Relaxed structures: SnS2

In SnS2, every Sn atom was replaced by Zr, Nb or Hf. Each began in the structure of SnS2, and the atoms and the lattice relaxed within its symmetry.

ZrS2 (P-3m1), held on the lattice of SnS2, relaxed in PBE+D3(BJ) (VASP):
{"group": "P-3m1", "cell": {"a": 3.667, "c": 5.799}, "sites": [["S", "2d", "1/3", "2/3", 0.2499], ["Zr", "1a", 0, 0, 0]]}
